Crystal record: BaPtPb (P213)

BaPtPb was derived from BaPtGe (P213) by replacing Ge by Pb.

We optimised the atoms and lattice with plane-wave r2SCAN in VASP, keeping the symmetry. We then ran WC (GPAW) on the result. For comparison we relaxed it with PBEsol (VASP) and the machine-learned potential PET-MAD-S 1.6.

Computing times, on virtual CPUs of a shared Intel Xeon server
Method | k-points | One run
r2SCAN (VASP) | 5×5×5 | not given
r2SCAN (GPAW) | 5×5×5 | 10 min on 8 CPUs
PBEsol (VASP) | 5×5×5 | not given
WC (GPAW) | 5×5×5 | 3.9 min on 2 CPUs
LAK (VASP) | 5×5×5 | not given
PET-MAD-S 1.6 | n/a | under 1 s on 1 CPU
One run is the wall time to compute the 12-atom cell from scratch, at fixed geometry with those k-points, plus any analysis of its bands, orbitals and charges, which differs between methods.

The density of states is a broadened average over interpolated bands, and can be 20% or more from the value at the Fermi level itself. A review of the runs doubts the density of states, as the average over energy may be far from the value at the Fermi level itself, and can even change the other way.

The crystal is cubic (P213). Its primitive cell in extended XYZ format, in Å:
12
Lattice="-7.2797 0 0 0 -7.2797 0 0 0 7.2797" pbc="T T T"
Pb -2.408 -4.872 1.232
Pb -1.232 -2.408 4.872
Pb -4.872 -1.232 2.408
Pb -6.048 -6.048 6.048
Ba -1.196 -1.196 1.196
Ba -4.836 -2.444 6.084
Ba -2.444 -6.084 4.836
Ba -6.084 -4.836 2.444
Pt -3.124 -3.124 3.124
Pt -0.516 -4.156 6.764
Pt -6.764 -0.516 4.156
Pt -4.156 -6.764 0.516

Method | Formation energy (eV/atom) | Volume per atom (Å³) | Bulk modulus (GPa) | Density of states within 0.4 eV of E_F (states/eV per atom)
r2SCAN | −0.772 | 32.15 | n/a | 0.36
PBEsol | −0.605 | 31.21 | n/a | 0.41
PET-MAD-S 1.6 | −0.763 | 32.44 | 45 | n/a
WC | n/a | n/a | n/a | 0.41

It has no band gap in r2SCAN, and the states at the Fermi level are mainly Pt d and Pb p.

At 0 K, PET-MAD-S 1.6 finds no imaginary vibration at the zone centre.